Relaxed structures: RhPt3In

Films of RhPt3In with (001) faces were cut to different thicknesses. Each has the bulk's composition, and bare surfaces. Indices refer to the conventional cell of the ordered crystal (Cmcm). On the tetragonal axes of the simpler crystal in which Rh and In aren't told apart, (001) is of the type {110}. The in-plane lattice was held at the bulk's, and all atoms relaxed.

RhPt3In (Cmcm), relaxed in PBEsol:
{"group": "Cmcm", "cell": {"a": 3.925, "b": 19.944, "c": 3.95}, "sites": [["In", "4c", 0, 0.3513, 0.75], ["Pt", "4c", 0, 0.0484, 0.25], ["Pt", "4c", 0, 0.2511, 0.25], ["Pt", "4c", 0, 0.4486, 0.25], ["Rh", "4c", 0, 0.1503, 0.75]]}

RhPt3In (Cmcm), relaxed in r2SCAN+D3(BJ)-ATM:
{"group": "Cmcm", "cell": {"a": 3.936, "b": 19.996, "c": 3.967}, "sites": [["In", "4c", 0, 0.3513, 0.75], ["Pt", "4c", 0, 0.0486, 0.25], ["Pt", "4c", 0, 0.2513, 0.25], ["Pt", "4c", 0, 0.4482, 0.25], ["Rh", "4c", 0, 0.1503, 0.75]]}

The (001) surface of RhPt3In (Cmcm), 3.9 Å film, relaxed in r2SCAN:
10
Lattice="10.2137 -0.0004 0 -0.7615 3.8703 0 0 0 14.975" pbc="T T F"
In 6.976 1.373 6.091
Pt 8.607 3.703 6.422
Pt 0.719 2.152 6.714
Pt 4.301 2.856 6.66
Rh 2.909 0.572 6.892
Rh 6.543 3.297 8.083
Pt 5.151 1.014 8.315
Pt 8.733 1.718 8.261
Pt 0.846 0.166 8.553
In 2.476 2.497 8.884

The (001) surface of RhPt3In (Cmcm), 3.9 Å film, relaxed in PBEsol:
10
Lattice="10.1629 -0.0004 0 -0.7577 3.851 0 0 0 14.975" pbc="T T F"
In 6.936 1.365 6.081
Pt 8.581 3.688 6.426
Pt 0.718 2.141 6.723
Pt 4.265 2.839 6.666
Rh 2.892 0.569 6.911
Rh 6.513 3.282 8.064
Pt 5.14 1.011 8.309
Pt 8.687 1.709 8.252
Pt 0.825 0.162 8.549
In 2.469 2.486 8.894

The (001) surface of RhPt3In (Cmcm), 3.9 Å film, relaxed in r2SCAN+D3(BJ)-ATM:
10
Lattice="10.1899 -0.0009 0 -0.76 3.8623 0 0 0 14.975" pbc="T T F"
In 6.936 1.365 6.106
Pt 8.578 3.694 6.427
Pt 4.315 2.855 6.645
Pt 0.717 2.147 6.711
Rh 2.904 0.571 6.87
Rh 6.526 3.29 8.105
Pt 5.115 1.007 8.33
Pt 8.713 1.714 8.264
Pt 0.852 0.168 8.548
In 2.494 2.497 8.869

The (001) surface of RhPt3In (Cmcm), 5.9 Å film, relaxed in r2SCAN:
15
Lattice="10.2137 -0.0004 0 -0.7615 3.8703 0 0 0 16.95" pbc="T T F"
In 6.905 1.359 6.268
Rh 2.964 0.583 6.602
Pt 0.603 2.129 6.582
Pt 4.562 2.908 6.584
Pt 8.482 3.679 6.632
Pt 1.01 0.199 8.475
Pt 4.983 0.98 8.475
Pt 8.693 1.71 8.475
In 2.571 2.516 8.475
Rh 6.479 3.285 8.475
Rh 2.964 0.583 10.348
Pt 8.482 3.679 10.318
Pt 0.603 2.129 10.368
Pt 4.562 2.908 10.366
In 6.905 1.359 10.682

The (001) surface of RhPt3In (Cmcm), 5.9 Å film, relaxed in PBEsol:
15
Lattice="10.1629 -0.0004 0 -0.7577 3.851 0 0 0 16.95" pbc="T T F"
In 6.872 1.352 6.281
Rh 2.946 0.58 6.614
Pt 0.596 2.117 6.591
Pt 4.527 2.891 6.599
Pt 8.446 3.662 6.638
Pt 0.995 0.196 8.475
Pt 4.965 0.977 8.475
Pt 8.673 1.707 8.475
In 2.556 2.503 8.475
Rh 6.453 3.27 8.475
Rh 2.946 0.58 10.336
Pt 8.446 3.662 10.312
Pt 0.596 2.117 10.359
Pt 4.527 2.891 10.351
In 6.872 1.352 10.669

The (001) surface of RhPt3In (Cmcm), 5.9 Å film, relaxed in r2SCAN+D3(BJ)-ATM:
15
Lattice="10.1899 -0.0009 0 -0.76 3.8623 0 0 0 16.95" pbc="T T F"
In 6.889 1.356 6.27
Rh 2.957 0.582 6.602
Pt 0.602 2.124 6.582
Pt 4.549 2.901 6.584
Pt 8.461 3.671 6.63
Pt 1.006 0.198 8.475
Pt 4.972 0.978 8.475
Pt 8.677 1.707 8.475
In 2.565 2.511 8.475
Rh 6.464 3.278 8.475
Rh 2.957 0.582 10.348
Pt 8.461 3.671 10.32
Pt 0.602 2.124 10.368
Pt 4.549 2.901 10.366
In 6.889 1.356 10.68

The (001) surface of RhPt3In (Cmcm), 7.9 Å film, relaxed in r2SCAN:
20
Lattice="10.2137 -0.0004 0 -0.7615 3.8703 0 0 0 18.9249" pbc="T T F"
In 6.937 1.365 6.261
Rh 2.95 0.58 6.604
Pt 0.643 2.137 6.59
Pt 4.539 2.903 6.573
Pt 8.534 3.689 6.611
Rh 6.49 3.287 8.412
Pt 1.007 0.198 8.541
Pt 4.95 0.974 8.467
Pt 8.772 1.726 8.452
In 2.569 2.516 8.489
In 6.883 1.354 10.436
Pt 8.445 3.672 10.383
Rh 2.962 0.583 10.513
Pt 0.68 2.144 10.473
Pt 4.502 2.896 10.458
Pt 0.918 0.181 12.314
Pt 8.809 1.733 12.335
Rh 6.502 3.289 12.321
Pt 4.913 0.967 12.352
In 2.515 2.505 12.664

The (001) surface of RhPt3In (Cmcm), 7.9 Å film, relaxed in PBEsol:
20
Lattice="10.1629 -0.0004 0 -0.7577 3.851 0 0 0 18.9249" pbc="T T F"
In 6.896 1.357 6.278
Rh 2.93 0.576 6.625
Pt 0.646 2.127 6.607
Pt 4.488 2.883 6.591
Pt 8.507 3.674 6.619
Rh 6.46 3.271 8.404
Pt 0.996 0.196 8.547
Pt 4.926 0.969 8.47
Pt 8.745 1.721 8.45
In 2.554 2.503 8.515
In 6.851 1.348 10.41
Pt 8.409 3.655 10.377
Rh 2.945 0.579 10.521
Pt 0.661 2.13 10.474
Pt 4.479 2.881 10.455
Pt 0.898 0.177 12.306
Pt 4.917 0.968 12.334
Pt 8.759 1.723 12.318
Rh 6.475 3.274 12.3
In 2.509 2.494 12.647

The (001) surface of RhPt3In (Cmcm), 7.9 Å film, relaxed in r2SCAN+D3(BJ)-ATM:
20
Lattice="10.1899 -0.0009 0 -0.76 3.8623 0 0 0 18.9249" pbc="T T F"
In 6.919 1.361 6.266
Rh 2.941 0.579 6.606
Pt 0.641 2.132 6.592
Pt 4.526 2.897 6.574
Pt 8.512 3.681 6.613
Rh 6.474 3.28 8.416
Pt 1.005 0.198 8.542
Pt 4.937 0.971 8.469
Pt 8.753 1.722 8.455
In 2.564 2.51 8.491
In 6.866 1.351 10.434
Pt 8.425 3.664 10.383
Rh 2.956 0.582 10.509
Pt 0.677 2.139 10.47
Pt 4.493 2.89 10.456
Pt 0.918 0.181 12.312
Pt 8.788 1.729 12.333
Rh 6.489 3.283 12.319
Pt 4.904 0.965 12.351
In 2.511 2.5 12.659
